Relaxed structures from a DFT study of H on N's site in AlN (P63mc)

They can include metastable forms and reference structures, such as a clean host or a free molecule. Learned potentials proposed many of the starting structures, and made any amorphous part.

A periodic cell (Al32HN31, charge +2), relaxed in r2SCAN:
64
Lattice="7.7677 2.6908 -4.9791 -1.5535 8.0724 -4.9791 7.7677 2.6908 4.9791" pbc="T T T"
N 4.673 9.873 -8.041
N 7.76 9.872 -8.04
Al 3.105 8.952 -7.446
Al 6.215 8.967 -7.436
N 7.768 6.295 -5.555
N 3.107 8.972 -5.551
N 10.875 11.664 -5.551
N 4.663 6.278 -5.546
N 6.213 8.965 -5.544
N 9.321 8.968 -5.549
Al 7.77 4.483 -5.422
Al 4.657 4.496 -4.962
Al 0.001 7.163 -4.965
Al 3.107 7.176 -4.961
Al 6.203 7.175 -4.962
Al 9.329 7.179 -4.965
Al 4.661 9.847 -4.955
Al 7.766 9.843 -4.952
Al 10.871 9.87 -4.961
Al 12.431 12.546 -4.966
N 1.557 4.491 -3.065
N 4.669 4.491 -3.058
N 10.867 4.49 -3.058
N 3.105 7.176 -3.061
N 6.213 7.164 -3.059
N 9.324 7.162 -3.061
N 12.418 7.177 -3.059
N 4.658 9.862 -3.066
N 7.771 9.853 -3.061
N 10.88 9.864 -3.062
N 13.976 9.878 -3.06
H 7.766 4.488 -2.912
Al -0.002 3.639 -2.501
Al 3.093 3.587 -2.466
Al 1.568 6.272 -2.466
Al 4.65 6.285 -2.458
Al 10.88 6.281 -2.455
Al 3.121 8.96 -2.467
Al 6.209 8.981 -2.469
Al 9.335 8.98 -2.466
Al 12.428 8.971 -2.466
Al 6.062 3.501 -2.394
Al 9.474 3.5 -2.394
Al 7.768 6.45 -2.398
N 1.574 0.886 -0.574
N 3.109 3.588 -0.571
N 6.225 3.596 -0.554
N 9.309 3.594 -0.552
N 4.657 6.281 -0.569
N 7.767 6.266 -0.556
N 10.881 6.28 -0.563
N 13.967 6.268 -0.574
N 6.217 8.967 -0.573
N 9.321 8.966 -0.571
Al 3.117 1.802 0.017
Al 4.644 4.502 0.03
Al 10.893 4.496 0.029
Al 6.192 7.182 0.029
Al 9.34 7.183 0.025
Al 7.767 4.487 0.066
N 10.888 4.489 1.92
N 7.769 4.484 1.999
Al 6.171 3.565 2.479
Al 9.368 3.56 2.48

A periodic cell (Al32HN31), relaxed in r2SCAN:
64
Lattice="7.7677 2.6908 -4.9791 -1.5535 8.0724 -4.9791 7.7677 2.6908 4.9791" pbc="T T T"
N 4.643 9.848 -8.064
N 7.738 9.908 -8.041
Al 6.2 8.969 -7.453
N 4.643 6.261 -5.565
N 7.748 6.255 -5.551
N 6.202 8.943 -5.555
N 3.104 8.954 -5.582
N 9.301 8.964 -5.58
N 10.852 11.645 -5.57
Al 7.705 4.455 -4.995
Al -0.027 7.174 -4.963
Al 3.096 7.165 -4.976
Al 6.196 7.151 -4.962
Al 9.308 7.176 -4.994
Al 7.751 9.832 -4.952
Al 4.654 9.854 -4.987
Al 10.849 9.852 -4.978
Al 12.401 12.537 -4.982
N 10.934 4.436 -3.127
N 1.518 4.483 -3.063
N 4.623 4.476 -3.089
N 6.237 7.13 -3.058
N 12.384 7.145 -3.073
N 3.106 7.153 -3.077
N 9.314 7.242 -3.124
N 4.67 9.847 -3.084
N 7.748 9.858 -3.053
N 10.862 9.866 -3.079
N 13.952 9.865 -3.054
Al 3.077 3.578 -2.489
Al 6.18 3.575 -2.535
Al 10.786 6.22 -2.489
Al 1.533 6.288 -2.49
Al 4.658 6.259 -2.481
Al 3.123 8.945 -2.496
Al 6.213 8.943 -2.477
Al 12.401 8.945 -2.486
Al 9.311 8.986 -2.479
Al 10.856 11.651 -2.49
Al 9.365 3.643 -2.435
Al 7.837 6.278 -2.441
H 9.006 5.197 -2.125
N 1.52 0.896 -0.569
N 3.091 3.575 -0.597
N 6.21 3.585 -0.618
N 4.637 6.266 -0.581
N 10.836 6.261 -0.579
N 13.931 6.253 -0.597
N 6.191 8.961 -0.578
N 9.299 8.968 -0.573
N 9.301 3.536 -0.534
N 7.714 6.288 -0.537
Al 3.105 1.778 -0.017
Al 4.638 4.471 0.004
Al 7.754 4.479 0.012
Al 10.85 4.467 0.013
Al 6.173 7.174 0.027
Al 9.289 7.17 0.017
Al 12.384 7.162 -0.009
N 7.733 4.475 1.912
N 10.848 4.473 1.913
Al 6.176 3.566 2.481
Al 9.288 3.579 2.495
Al 7.737 6.267 2.496

A periodic cell (Al32HN31, charge -2), relaxed in r2SCAN:
64
Lattice="7.7677 2.6908 -4.9791 -1.5535 8.0724 -4.9791 7.7677 2.6908 4.9791" pbc="T T T"
N 7.799 9.841 -8.044
N 4.695 9.965 -8.025
Al 3.129 9.006 -7.454
Al 6.224 9 -7.452
N 7.788 6.288 -5.637
N 3.117 8.948 -5.556
N 6.222 8.954 -5.557
N 4.676 6.269 -5.54
N 9.34 8.949 -5.538
N 10.903 11.654 -5.535
Al 7.823 4.465 -4.956
Al 9.298 7.137 -4.952
Al 0.017 7.19 -4.966
Al 3.124 7.164 -4.955
Al 7.775 9.86 -4.985
Al 10.882 9.862 -4.952
Al 12.453 12.597 -4.953
Al 4.712 4.469 -4.942
Al 6.252 7.139 -4.943
Al 4.66 9.834 -4.944
H 6.788 5.04 -3.701
N 1.57 4.489 -3.061
N 4.596 4.463 -3.05
N 10.926 4.471 -3.062
N 3.127 7.164 -3.051
N 6.206 7.23 -3.052
N 12.399 7.189 -3.052
N 4.672 9.845 -3.054
N 7.776 9.849 -3.091
N 10.872 9.87 -3.053
N 13.955 9.888 -3.059
N 9.259 7.101 -3.046
Al 9.233 3.649 -2.562
Al 3.094 3.571 -2.463
Al 1.574 6.27 -2.462
Al 4.706 6.25 -2.468
Al 10.856 6.256 -2.472
Al 9.302 8.932 -2.475
Al 3.13 8.954 -2.458
Al 6.228 8.978 -2.464
Al 12.426 8.972 -2.455
Al 6.304 3.796 -2.4
Al 7.641 6.064 -2.423
N 1.613 0.861 -0.691
N 13.993 6.259 -0.651
N 3.091 3.569 -0.563
N 9.356 3.568 -0.58
N 4.664 6.274 -0.559
N 10.894 6.278 -0.577
N 6.224 8.988 -0.564
N 9.343 8.969 -0.577
N 6.141 3.53 -0.472
N 7.781 6.358 -0.488
Al 7.742 4.494 -0.136
Al 3.1 1.772 0.017
Al 4.634 4.472 0.036
Al 10.885 4.481 -0.005
Al 6.215 7.198 0.029
Al 9.346 7.187 0.027
N 7.771 4.483 1.835
N 10.891 4.486 1.89
Al 6.222 3.588 2.447
Al 9.327 3.583 2.425
Al 7.768 6.273 2.442

A periodic cell (Al32HN31, charge -2, atomic moments summing to 0.7 μB), relaxed in r2SCAN:
64
Lattice="7.7677 2.6908 -4.9791 -1.5535 8.0724 -4.9791 7.7677 2.6908 4.9791" pbc="T T T"
N 4.636 9.845 -8.038
N 7.799 9.845 -8.035
Al 6.22 8.991 -7.458
Al 3.1 8.972 -7.446
N 7.788 6.294 -5.621
N 6.22 8.954 -5.554
N 4.672 6.271 -5.545
N 3.102 8.955 -5.547
N 9.339 8.958 -5.548
N 10.893 11.65 -5.548
Al 3.119 7.168 -4.953
Al 9.311 7.154 -4.953
Al 4.66 9.849 -4.965
Al 7.776 9.861 -4.978
Al 10.883 9.861 -4.958
Al 12.441 12.576 -4.953
Al 4.706 4.471 -4.94
Al 7.769 4.483 -4.882
Al 6.248 7.142 -4.94
Al 0 7.196 -4.945
H 6.76 5.066 -3.688
N 1.571 4.483 -3.07
N 10.908 4.467 -3.056
N 3.132 7.16 -3.056
N 9.327 7.206 -3.059
N 12.416 7.18 -3.069
N 4.671 9.851 -3.07
N 7.771 9.869 -3.073
N 10.874 9.866 -3.056
N 13.971 9.873 -3.069
N 4.634 4.454 -3.039
N 6.227 7.213 -3.039
Al 3.106 3.572 -2.465
Al 6.351 3.644 -2.501
Al 9.171 3.674 -2.522
Al 7.786 6.131 -2.501
Al 1.57 6.274 -2.468
Al 4.701 6.254 -2.474
Al 10.858 6.262 -2.478
Al 3.119 8.957 -2.468
Al 6.227 8.976 -2.465
Al 9.315 8.973 -2.467
Al 12.431 8.967 -2.468
N 1.569 0.887 -0.624
N 3.099 3.574 -0.567
N 9.353 3.569 -0.556
N 4.669 6.273 -0.568
N 10.89 6.28 -0.574
N 13.978 6.253 -0.642
N 6.221 8.982 -0.567
N 9.33 8.98 -0.568
N 6.179 3.555 -0.54
N 7.778 6.324 -0.54
Al 7.766 4.485 -0.093
Al 3.088 1.783 0.035
Al 4.653 4.47 0.011
Al 10.883 4.479 0.001
Al 6.222 7.188 0.012
Al 9.336 7.183 0.014
N 7.764 4.486 1.854
N 10.873 4.479 1.906
Al 6.219 3.585 2.463
Al 9.308 3.595 2.47
Al 7.771 6.274 2.463

A periodic cell (Al32HN31, charge -4), relaxed in r2SCAN:
64
Lattice="7.7677 2.6908 -4.9791 -1.5535 8.0724 -4.9791 7.7677 2.6908 4.9791" pbc="T T T"
N 4.612 9.877 -8.016
N 7.827 9.862 -8.021
Al 6.216 9.04 -7.462
Al 3.091 9.004 -7.436
N 7.753 6.369 -5.711
N 4.655 6.303 -5.561
N 6.213 8.986 -5.562
N 3.085 8.969 -5.541
N 9.35 8.956 -5.55
N 10.925 11.673 -5.539
Al 4.699 4.496 -4.957
Al 6.244 7.165 -4.952
Al 4.644 9.868 -4.962
Al 7.792 9.864 -4.976
Al 10.882 9.88 -4.962
Al 9.274 7.137 -4.932
Al -0.01 7.25 -4.935
Al 3.109 7.19 -4.943
Al 12.46 12.645 -4.932
Al 7.77 4.582 -4.8
H 7.769 3.346 -3.629
N 1.556 4.501 -3.101
N 4.567 4.472 -3.075
N 10.992 4.474 -3.051
N 12.387 7.216 -3.071
N 6.208 7.259 -3.072
N 9.327 7.257 -3.051
N 4.695 9.874 -3.069
N 7.772 9.883 -3.077
N 10.863 9.903 -3.06
N 13.94 9.914 -3.102
N 3.15 7.168 -3.047
Al 7.773 5.967 -2.6
Al 3.075 3.591 -2.472
Al 6.359 3.755 -2.51
Al 9.194 3.75 -2.506
Al 4.748 6.245 -2.494
Al 1.58 6.277 -2.468
Al 10.821 6.264 -2.488
Al 3.168 8.967 -2.458
Al 6.238 8.995 -2.467
Al 9.309 8.998 -2.464
Al 12.416 8.999 -2.481
N 1.569 0.908 -0.675
N 13.958 6.301 -0.677
N 3.075 3.593 -0.573
N 4.664 6.288 -0.58
N 10.882 6.295 -0.585
N 7.767 6.35 -0.559
N 6.221 9.018 -0.565
N 9.325 9.01 -0.566
N 6.118 3.551 -0.506
N 9.421 3.552 -0.512
Al 7.765 4.48 -0.24
Al 3.048 1.803 0.05
Al 4.627 4.486 0.017
Al 10.907 4.496 0.009
Al 6.224 7.209 -0.019
Al 9.316 7.197 -0.019
N 7.754 4.508 1.794
N 10.875 4.506 1.905
Al 6.213 3.621 2.431
Al 9.292 3.621 2.434
Al 7.747 6.298 2.397

A periodic cell (Al32HN31, charge -3, atomic moments summing to 0.4 μB), relaxed in r2SCAN:
64
Lattice="7.7677 2.6908 -4.9791 -1.5535 8.0724 -4.9791 7.7677 2.6908 4.9791" pbc="T T T"
N 7.826 9.844 -8.023
N 4.62 9.87 -8.022
Al 6.217 9.027 -7.459
Al 3.097 8.996 -7.437
N 7.763 6.367 -5.699
N 4.657 6.305 -5.563
N 6.213 8.987 -5.555
N 3.088 8.972 -5.54
N 9.35 8.966 -5.548
N 10.915 11.682 -5.548
Al 4.693 4.502 -4.963
Al 3.105 7.188 -4.953
Al 6.239 7.175 -4.962
Al 9.29 7.159 -4.957
Al 4.646 9.874 -4.964
Al 7.789 9.864 -4.962
Al 10.882 9.89 -4.963
Al 7.744 4.577 -4.868
Al -0.013 7.249 -4.939
Al 12.456 12.638 -4.94
H 7.781 3.344 -3.664
N 1.581 4.497 -3.1
N 4.646 4.48 -3.069
N 10.897 4.476 -3.054
N 3.134 7.177 -3.056
N 6.203 7.243 -3.069
N 9.316 7.218 -3.063
N 12.391 7.211 -3.075
N 4.665 9.877 -3.07
N 7.766 9.88 -3.066
N 10.859 9.892 -3.061
N 13.952 9.907 -3.099
Al 7.751 6.051 -2.59
Al 3.117 3.597 -2.477
Al 6.417 3.7 -2.491
Al 9.162 3.662 -2.451
Al 1.58 6.273 -2.468
Al 4.714 6.268 -2.492
Al 10.838 6.275 -2.484
Al 3.121 8.978 -2.467
Al 6.219 8.996 -2.467
Al 9.304 8.982 -2.469
Al 12.421 8.997 -2.484
N 1.562 0.931 -0.652
N 13.957 6.31 -0.671
N 3.087 3.6 -0.578
N 4.662 6.296 -0.584
N 7.767 6.341 -0.573
N 10.884 6.297 -0.584
N 6.218 9.016 -0.569
N 9.319 9.005 -0.573
N 6.136 3.566 -0.514
N 9.42 3.556 -0.494
Al 7.773 4.479 -0.193
Al 3.066 1.807 0.031
Al 4.636 4.496 0.011
Al 10.91 4.501 0.02
Al 6.222 7.211 -0.016
Al 9.318 7.197 -0.016
N 7.76 4.509 1.808
N 10.885 4.509 1.914
Al 6.214 3.623 2.434
Al 9.3 3.624 2.446
Al 7.763 6.3 2.403

A periodic cell (Al32HN31, charge -1, atomic moments summing to 0.4 μB), relaxed in r2SCAN:
64
Lattice="7.7677 2.6908 -4.9791 -1.5535 8.0724 -4.9791 7.7677 2.6908 4.9791" pbc="T T T"
N 7.811 9.844 -8.034
N 4.712 9.931 -8.031
Al 3.147 8.985 -7.447
Al 6.246 8.978 -7.445
N 7.815 6.294 -5.624
N 4.696 6.26 -5.541
N 3.134 8.948 -5.55
N 6.245 8.945 -5.547
N 9.359 8.946 -5.536
N 10.916 11.643 -5.535
Al 7.772 4.49 -5.026
Al 9.336 7.144 -4.958
Al 0.03 7.173 -4.953
Al 3.142 7.157 -4.956
Al 4.687 9.835 -4.954
Al 7.798 9.843 -4.959
Al 12.466 12.563 -4.957
Al 4.722 4.465 -4.938
Al 6.264 7.135 -4.938
Al 10.903 9.852 -4.949
H 6.808 5.047 -3.76
N 1.59 4.48 -3.066
N 10.921 4.461 -3.054
N 9.293 7.101 -3.053
N 3.139 7.159 -3.054
N 12.429 7.171 -3.059
N 4.686 9.839 -3.062
N 7.795 9.847 -3.062
N 13.987 9.872 -3.062
N 4.643 4.459 -3.039
N 6.229 7.205 -3.039
N 10.894 9.857 -3.048
Al 3.122 3.567 -2.458
Al 9.294 3.608 -2.476
Al 10.884 6.249 -2.466
Al 1.591 6.264 -2.461
Al 4.703 6.256 -2.466
Al 3.141 8.947 -2.459
Al 9.329 8.928 -2.469
Al 6.243 8.967 -2.458
Al 12.451 8.959 -2.459
Al 6.314 3.719 -2.437
Al 7.706 6.116 -2.448
N 1.589 0.878 -0.612
N 3.123 3.565 -0.56
N 13.998 6.235 -0.64
N 4.685 6.266 -0.562
N 10.913 6.267 -0.568
N 6.244 8.969 -0.56
N 9.354 8.959 -0.571
N 6.208 3.55 -0.514
N 9.377 3.558 -0.541
N 7.798 6.301 -0.521
Al 3.125 1.772 0.027
Al 4.671 4.468 0.025
Al 7.79 4.472 -0.047
Al 10.912 4.473 0.02
Al 6.236 7.176 0.022
Al 9.361 7.17 0.021
N 7.79 4.473 1.884
N 10.906 4.473 1.918
Al 6.232 3.57 2.459
Al 9.347 3.574 2.473
Al 7.793 6.276 2.456

A periodic cell (Al32HN31, charge +1, atomic moments summing to 0.4 μB), relaxed in r2SCAN:
64
Lattice="7.7677 2.6908 -4.9791 -1.5535 8.0724 -4.9791 7.7677 2.6908 4.9791" pbc="T T T"
N 7.775 9.841 -8.047
N 4.677 9.938 -8.017
Al 3.112 8.979 -7.448
Al 6.208 8.986 -7.435
N 3.118 8.968 -5.552
N 4.656 6.281 -5.536
N 7.76 6.266 -5.529
N 6.21 8.97 -5.544
N 9.316 8.963 -5.537
N 10.878 11.668 -5.535
Al 7.828 4.453 -5.163
Al 4.651 4.496 -4.954
Al 0.011 7.157 -4.971
Al 3.102 7.177 -4.955
Al 6.199 7.178 -4.955
Al 7.758 9.859 -4.967
Al 10.866 9.871 -4.953
Al 9.309 7.167 -4.943
Al 4.658 9.855 -4.942
Al 12.43 12.572 -4.943
H 8.175 4.29 -3.398
N 4.602 4.5 -3.059
N 10.909 4.492 -3.067
N 3.093 7.183 -3.05
N 6.173 7.213 -3.059
N 7.768 9.859 -3.075
N 10.866 9.87 -3.055
N 1.536 4.48 -3.046
N 9.267 7.124 -3.039
N 12.406 7.186 -3.035
N 4.659 9.882 -3.045
N 13.961 9.882 -3.037
Al 9.462 3.511 -2.479
Al -0.017 3.601 -2.476
Al 3.075 3.58 -2.46
Al 1.564 6.26 -2.458
Al 4.643 6.287 -2.456
Al 10.859 6.276 -2.456
Al 3.132 8.968 -2.456
Al 6.207 8.998 -2.46
Al 9.315 8.959 -2.47
Al 12.414 8.978 -2.45
Al 6.103 3.637 -2.384
Al 7.671 6.343 -2.389
N 1.61 0.863 -0.621
N 3.095 3.587 -0.559
N 9.298 3.601 -0.609
N 4.652 6.283 -0.557
N 10.873 6.281 -0.565
N 6.209 8.978 -0.559
N 9.328 8.959 -0.573
N 6.189 3.587 -0.513
N 7.756 6.296 -0.517
N 13.991 6.292 -0.547
Al 3.129 1.794 0.009
Al 7.748 4.494 0.029
Al 10.877 4.497 0.013
Al 6.186 7.192 0.049
Al 9.329 7.181 0.035
Al 4.631 4.5 0.051
N 7.769 4.484 1.942
N 10.88 4.488 1.905
Al 6.196 3.595 2.504
Al 9.347 3.572 2.469

A periodic cell (Al32HN31, charge +1, atomic moments summing to 0.4 μB), relaxed in r2SCAN:
64
Lattice="7.7677 2.6908 -4.9791 -1.5535 8.0724 -4.9791 7.7677 2.6908 4.9791" pbc="T T T"
N 4.677 9.854 -8.059
N 7.768 9.899 -8.026
Al 3.115 8.938 -7.451
Al 6.233 8.962 -7.442
N 4.673 6.256 -5.554
N 7.777 6.264 -5.563
N 9.333 8.939 -5.552
N 3.119 8.951 -5.558
N 10.885 11.63 -5.553
N 6.235 8.94 -5.547
Al 7.706 4.454 -5.213
Al 6.223 7.145 -4.958
Al 0.004 7.162 -4.951
Al 3.119 7.157 -4.962
Al 9.337 7.151 -4.97
Al 4.681 9.833 -4.979
Al 10.88 9.839 -4.963
Al 12.435 12.52 -4.985
Al 7.789 9.82 -4.938
H 7.245 4.52 -3.475
N 1.548 4.481 -3.06
N 4.629 4.471 -3.073
N 10.925 4.47 -3.067
N 6.261 7.109 -3.051
N 3.122 7.156 -3.063
N 9.343 7.152 -3.071
N 12.433 7.159 -3.082
N 4.691 9.826 -3.087
N 10.888 9.844 -3.062
N 13.984 9.866 -3.06
N 7.783 9.833 -3.044
Al 6.103 3.526 -2.479
Al 3.085 3.571 -2.465
Al 1.565 6.272 -2.469
Al 4.669 6.257 -2.472
Al 10.892 6.255 -2.47
Al 3.145 8.94 -2.475
Al 6.238 8.931 -2.473
Al 12.442 8.95 -2.477
Al 9.341 8.954 -2.461
Al 9.44 3.584 -2.37
Al 7.829 6.29 -2.415
N 1.541 0.888 -0.554
N 3.118 3.562 -0.573
N 6.243 3.578 -0.607
N 13.931 6.22 -0.637
N 4.67 6.26 -0.578
N 10.872 6.256 -0.571
N 6.228 8.947 -0.575
N 9.324 8.96 -0.562
N 9.363 3.549 -0.499
N 7.775 6.26 -0.541
Al 3.118 1.775 0.017
Al 4.663 4.474 0.005
Al 7.796 4.462 0.02
Al 10.91 4.472 0.044
Al 6.209 7.162 0.023
Al 9.336 7.168 0.028
Al 12.418 7.157 0.001
N 7.769 4.463 1.937
N 10.888 4.469 1.937
Al 6.198 3.543 2.453
Al 9.338 3.556 2.491
Al 7.767 6.279 2.478

A periodic cell (Al32HN31, charge +1, atomic moments summing to 0.4 μB), relaxed in r2SCAN:
64
Lattice="7.7677 2.6908 -4.9791 -1.5535 8.0724 -4.9791 7.7677 2.6908 4.9791" pbc="T T T"
N 4.697 9.874 -8.053
N 7.798 9.851 -8.036
Al 3.131 8.955 -7.445
Al 6.245 8.966 -7.447
N 4.681 6.268 -5.554
N 7.789 6.31 -5.59
N 3.124 8.961 -5.55
N 9.347 8.955 -5.551
N 10.901 11.648 -5.551
N 6.237 8.963 -5.55
Al 7.733 4.51 -5.201
Al 4.673 4.48 -4.965
Al 0.016 7.166 -4.955
Al 3.126 7.166 -4.964
Al 6.225 7.172 -4.968
Al 9.351 7.168 -4.978
Al 4.682 9.849 -4.968
Al 10.894 9.857 -4.963
Al 12.451 12.539 -4.976
Al 7.797 9.83 -4.934
H 7.214 4.829 -3.49
N 1.577 4.473 -3.077
N 4.676 4.476 -3.06
N 10.895 4.466 -3.055
N 9.332 7.14 -3.075
N 3.127 7.165 -3.064
N 6.224 7.178 -3.062
N 12.431 7.168 -3.07
N 4.679 9.856 -3.074
N 10.895 9.856 -3.063
N 13.992 9.868 -3.072
N 7.79 9.847 -3.04
Al 3.119 3.576 -2.467
Al 6.179 3.552 -2.452
Al 1.586 6.259 -2.473
Al 4.673 6.273 -2.474
Al 7.773 6.34 -2.458
Al 10.893 6.254 -2.467
Al 3.137 8.953 -2.472
Al 6.228 8.972 -2.467
Al 9.346 8.958 -2.467
Al 12.447 8.959 -2.476
Al 9.419 3.524 -2.372
N 3.129 3.574 -0.571
N 6.242 3.589 -0.577
N 13.97 6.249 -0.606
N 4.677 6.27 -0.578
N 7.782 6.253 -0.584
N 10.896 6.264 -0.57
N 6.238 8.96 -0.571
N 9.338 8.96 -0.573
N 1.548 0.902 -0.547
N 9.378 3.556 -0.494
Al 3.124 1.787 0.025
Al 4.67 4.487 0.014
Al 7.806 4.463 0.019
Al 10.922 4.48 0.045
Al 6.218 7.169 0.013
Al 9.349 7.167 0.009
N 7.782 4.478 1.937
N 10.905 4.477 1.939
Al 6.208 3.57 2.468
Al 9.351 3.573 2.495
Al 7.783 6.296 2.466

A periodic cell (Al32HN31), relaxed in r2SCAN:
64
Lattice="7.7677 2.6908 -4.9791 -1.5535 8.0724 -4.9791 7.7677 2.6908 4.9791" pbc="T T T"
N 4.679 9.9 -8.048
N 7.77 9.878 -8.026
Al 3.109 8.983 -7.445
Al 6.221 8.976 -7.444
N 7.795 6.345 -5.639
N 4.668 6.276 -5.548
N 3.092 8.971 -5.55
N 6.215 8.961 -5.544
N 9.329 8.972 -5.543
N 10.877 11.655 -5.544
Al 7.662 4.55 -5.167
Al 3.11 7.176 -4.963
Al 9.327 7.18 -4.976
Al 4.657 9.853 -4.968
Al 10.874 9.868 -4.954
Al 12.428 12.553 -4.977
Al 4.69 4.484 -4.945
Al -0.014 7.191 -4.944
Al 6.232 7.152 -4.945
Al 7.771 9.85 -4.941
H 6.807 5.041 -3.865
N 1.569 4.501 -3.081
N 9.3 7.144 -3.069
N 3.109 7.177 -3.062
N 12.41 7.181 -3.078
N 4.656 9.847 -3.08
N 10.872 9.869 -3.053
N 13.97 9.881 -3.078
N 4.663 4.476 -3.034
N 10.865 4.48 -3.047
N 6.222 7.182 -3.034
N 7.765 9.867 -3.041
Al 3.106 3.59 -2.463
Al 6.264 3.622 -2.463
Al 7.761 6.219 -2.464
Al 1.559 6.288 -2.467
Al 4.659 6.281 -2.471
Al 10.873 6.272 -2.465
Al 3.102 8.964 -2.467
Al 6.213 8.972 -2.462
Al 9.312 8.962 -2.466
Al 12.431 8.97 -2.471
Al 9.296 3.603 -2.392
N 13.942 6.227 -0.659
N 3.103 3.585 -0.569
N 6.211 3.587 -0.555
N 4.656 6.282 -0.574
N 7.766 6.284 -0.556
N 10.884 6.285 -0.565
N 6.215 8.978 -0.569
N 9.313 8.983 -0.57
N 1.501 0.929 -0.539
N 9.353 3.57 -0.496
Al 3.088 1.801 0.035
Al 4.649 4.49 0.007
Al 7.78 4.479 -0.001
Al 10.891 4.493 0.038
Al 6.203 7.186 0.007
Al 9.332 7.187 0.01
N 7.759 4.49 1.918
N 10.874 4.489 1.938
Al 6.189 3.57 2.445
Al 7.773 6.31 2.445
Al 9.317 3.592 2.504

A periodic cell (Al32HN31, charge -1, atomic moments summing to 0.3 μB), relaxed in r2SCAN:
64
Lattice="7.7677 2.6908 -4.9791 -1.5535 8.0724 -4.9791 7.7677 2.6908 4.9791" pbc="T T T"
N 4.741 9.914 -8.058
N 7.848 9.864 -8.048
Al 3.184 8.976 -7.46
Al 6.281 8.988 -7.468
N 4.727 6.263 -5.577
N 7.831 6.291 -5.627
N 3.169 8.945 -5.561
N 9.393 8.945 -5.551
N 6.285 8.964 -5.577
N 10.952 11.643 -5.554
Al 7.771 4.5 -4.995
Al 9.373 7.145 -4.979
Al 0.065 7.173 -4.968
Al 3.183 7.155 -4.961
Al 6.285 7.168 -4.992
Al 4.726 9.836 -4.971
Al 7.84 9.837 -4.954
Al 10.943 9.849 -4.973
Al 12.498 12.565 -4.981
N 4.656 4.434 -3.123
N 1.619 4.482 -3.071
N 10.95 4.453 -3.071
N 3.202 7.142 -3.061
N 9.343 7.117 -3.077
N 6.283 7.236 -3.123
N 12.466 7.166 -3.083
N 4.721 9.845 -3.078
N 7.835 9.855 -3.055
N 10.929 9.857 -3.071
N 14.027 9.876 -3.079
Al 3.156 3.569 -2.482
Al 6.323 3.702 -2.491
Al 4.813 6.215 -2.49
Al 7.751 6.154 -2.481
Al 10.915 6.246 -2.49
Al 1.636 6.268 -2.474
Al 3.185 8.936 -2.478
Al 9.373 8.932 -2.477
Al 6.278 8.969 -2.482
Al 12.486 8.959 -2.493
Al 9.364 3.597 -2.427
H 6.489 5.24 -2.048
N 14.018 6.25 -0.655
N 1.596 0.895 -0.58
N 3.165 3.565 -0.581
N 4.726 6.264 -0.578
N 10.934 6.256 -0.598
N 6.281 8.965 -0.58
N 9.394 8.961 -0.577
N 6.265 3.532 -0.545
N 9.434 3.546 -0.516
N 7.86 6.299 -0.536
Al 3.163 1.772 0.011
Al 4.724 4.463 -0.001
Al 7.84 4.468 -0.048
Al 10.958 4.472 0.024
Al 6.285 7.167 0.002
Al 9.399 7.167 0.014
Al 12.49 7.152 -0.014
N 7.827 4.474 1.876
N 10.938 4.468 1.923
Al 6.268 3.574 2.443
Al 7.824 6.273 2.446
Al 9.374 3.581 2.488

A periodic cell (Al32HN31, charge -2), relaxed in r2SCAN:
64
Lattice="7.7677 2.6908 -4.9791 -1.5535 8.0724 -4.9791 7.7677 2.6908 4.9791" pbc="T T T"
N 7.815 9.825 -7.988
N 4.613 9.882 -7.984
Al 3.085 9.011 -7.399
Al 6.201 9.03 -7.418
N 7.749 6.372 -5.628
N 4.633 6.329 -5.532
N 3.068 9.001 -5.501
N 6.199 9.008 -5.514
N 9.331 8.988 -5.507
N 10.891 11.708 -5.521
Al 4.661 4.529 -4.935
Al 7.653 4.56 -4.932
Al 3.079 7.212 -4.924
Al 6.206 7.203 -4.929
Al 9.29 7.191 -4.945
Al -0.045 7.271 -4.901
Al 4.632 9.912 -4.949
Al 7.772 9.87 -4.896
Al 10.865 9.917 -4.928
Al 12.436 12.659 -4.903
H 7.751 3.338 -3.722
N 1.58 4.503 -3.058
N 12.361 7.227 -3.063
N 4.613 9.908 -3.053
N 13.946 9.912 -3.055
N 4.701 4.512 -3.034
N 10.779 4.493 -3.017
N 3.099 7.205 -3.026
N 9.277 7.199 -3.043
N 6.164 7.275 -3.032
N 7.739 9.899 -3.008
N 10.834 9.902 -3.025
Al 6.498 3.693 -2.495
Al 7.694 6.194 -2.534
Al 4.669 6.308 -2.457
Al 12.401 9.01 -2.455
Al 3.143 3.621 -2.446
Al 1.57 6.277 -2.43
Al 10.823 6.3 -2.447
Al 3.063 9.007 -2.44
Al 6.173 9.034 -2.429
Al 9.279 8.99 -2.431
Al 9.182 3.548 -2.315
N 13.892 6.32 -0.667
N 1.529 0.977 -0.588
N 4.643 6.326 -0.554
N 7.743 6.343 -0.56
N 3.085 3.625 -0.548
N 6.161 3.619 -0.52
N 10.857 6.318 -0.548
N 6.192 9.036 -0.536
N 9.29 9.021 -0.538
N 9.413 3.57 -0.41
Al 7.776 4.496 -0.095
Al 4.635 4.525 0.022
Al 6.198 7.233 0.026
Al 9.296 7.216 0.025
Al 3.053 1.834 0.052
Al 10.904 4.526 0.075
N 7.741 4.529 1.865
N 10.878 4.531 1.962
Al 6.176 3.645 2.453
Al 9.289 3.651 2.498
Al 7.756 6.317 2.462
